Relaxed structures: Cu2CdSnTe4

In Cu2CdSnTe4, one Cd atom in 4 was replaced by Ti, Fe or Pb. All runs used one cell of 32 atoms, in which the atoms and the lattice relaxed.

Ti substituting for Cd in Cu2CdSnTe4 (I-42m), 1 in 4, spin-polarized, relaxed in r2SCAN:
{"group": "I-4m2", "cell": {"a": 8.841, "c": 24.728}, "sites": [["Cd", "2b", 0, 0, 0.5], ["Cd", "2c", 0, 0.5, 0.25], ["Cd", "2d", 0, 0.5, 0.75], ["Cu", "16j", 0.2461, 0.2498, 0.8749], ["Sn", "4e", 0, 0, 0.2536], ["Sn", "4f", 0, 0.5, 0.0009], ["Te", "8i", 0, 0.2328, 0.0687], ["Te", "8i", 0, 0.246, 0.8188], ["Te", "8i", 0, 0.2524, 0.5714], ["Te", "8i", 0, 0.2541, 0.3233], ["Ti", "2a", 0, 0, 0]]}

Ti substituting for Cd in Cu2CdSnTe4 (I-42m), 1 in 4, spin-polarized, relaxed in PBEsol:
{"group": "I-4m2", "cell": {"a": 8.759, "c": 24.482}, "sites": [["Cd", "2b", 0, 0, 0.5], ["Cd", "2c", 0, 0.5, 0.25], ["Cd", "2d", 0, 0.5, 0.75], ["Cu", "16j", 0.2459, 0.2499, 0.875], ["Sn", "4e", 0, 0, 0.2539], ["Sn", "4f", 0, 0.5, 0.0016], ["Te", "8i", 0, 0.2287, 0.0695], ["Te", "8i", 0, 0.2475, 0.8194], ["Te", "8i", 0, 0.2514, 0.5719], ["Te", "8i", 0, 0.2563, 0.3242], ["Ti", "2a", 0, 0, 0]]}

Fe substituting for Cd in Cu2CdSnTe4 (I-42m), 1 in 4, spin-polarized, relaxed in r2SCAN:
{"group": "I-4m2", "cell": {"a": 8.804, "c": 24.584}, "sites": [["Cd", "2b", 0, 0, 0.5], ["Cd", "2c", 0, 0.5, 0.25], ["Cd", "2d", 0, 0.5, 0.75], ["Cu", "16j", 0.2457, 0.2474, 0.1235], ["Fe", "2a", 0, 0, 0], ["Sn", "4e", 0, 0, 0.2526], ["Sn", "4f", 0, 0.5, 0.0005], ["Te", "8i", 0, 0.2367, 0.0659], ["Te", "8i", 0, 0.2454, 0.82], ["Te", "8i", 0, 0.2519, 0.3231], ["Te", "8i", 0, 0.2532, 0.5712]]}

Fe substituting for Cd in Cu2CdSnTe4 (I-42m), 1 in 4, spin-polarized, relaxed in PBEsol:
{"group": "I-4m2", "cell": {"a": 8.712, "c": 24.347}, "sites": [["Cd", "2b", 0, 0, 0.5], ["Cd", "2c", 0, 0.5, 0.25], ["Cd", "2d", 0, 0.5, 0.75], ["Cu", "16j", 0.2452, 0.2463, 0.1233], ["Fe", "2a", 0, 0, 0], ["Sn", "4e", 0, 0, 0.2537], ["Sn", "4f", 0, 0.5, 0.002], ["Te", "8i", 0, 0.2276, 0.0659], ["Te", "8i", 0, 0.2466, 0.8202], ["Te", "8i", 0, 0.2526, 0.5715], ["Te", "8i", 0, 0.2554, 0.3247]]}

Pb substituting for Cd in Cu2CdSnTe4 (I-42m), 1 in 4, spin-polarized, relaxed in r2SCAN:
{"group": "I-4m2", "cell": {"a": 8.917, "c": 24.832}, "sites": [["Cd", "2b", 0, 0, 0.5], ["Cd", "2c", 0, 0.5, 0.25], ["Cd", "2d", 0, 0.5, 0.75], ["Cu", "16j", 0.2434, 0.2479, 0.6267], ["Pb", "2a", 0, 0, 0], ["Sn", "4e", 0, 0, 0.2476], ["Sn", "4f", 0, 0.5, 0.002], ["Te", "8i", 0, 0.2434, 0.3187], ["Te", "8i", 0, 0.2498, 0.8215], ["Te", "8i", 0, 0.2533, 0.5699], ["Te", "8i", 0, 0.2685, 0.0782]]}

Pb substituting for Cd in Cu2CdSnTe4 (I-42m), 1 in 4, spin-polarized, relaxed in PBEsol:
{"group": "I-4m2", "cell": {"a": 8.825, "c": 24.662}, "sites": [["Cd", "2b", 0, 0, 0.5], ["Cd", "2c", 0, 0.5, 0.25], ["Cd", "2d", 0, 0.5, 0.75], ["Cu", "16j", 0.244, 0.2483, 0.6268], ["Pb", "2a", 0, 0, 0], ["Sn", "4e", 0, 0, 0.248], ["Sn", "4f", 0, 0.5, 0.0009], ["Te", "8i", 0, 0.2462, 0.3197], ["Te", "8i", 0, 0.2498, 0.5711], ["Te", "8i", 0, 0.2512, 0.8219], ["Te", "8i", 0, 0.2665, 0.0787]]}
